Relaxed structures: WMoSe3Te

In WMoSe3Te, every W atom was replaced by Hf, Ta or Pt. Each began in the structure of WMoSe3Te, and the atoms and the lattice relaxed within its symmetry.

PtMoSe3Te (P3m1), unstable to distortion according to a learned potential, relaxed in PBE+D3(BJ) (VASP):
{"group": "P3m1", "cell": {"a": 3.388, "c": 12.667}, "sites": [["Mo", "1a", 0, 0, 0.7581], ["Pt", "1c", "2/3", "1/3", 0.233], ["Se", "1a", 0, 0, 0.1073], ["Se", "1c", "2/3", "1/3", 0.6288], ["Se", "1c", "2/3", "1/3", 0.8877], ["Te", "1a", 0, 0, 0.3851]]}
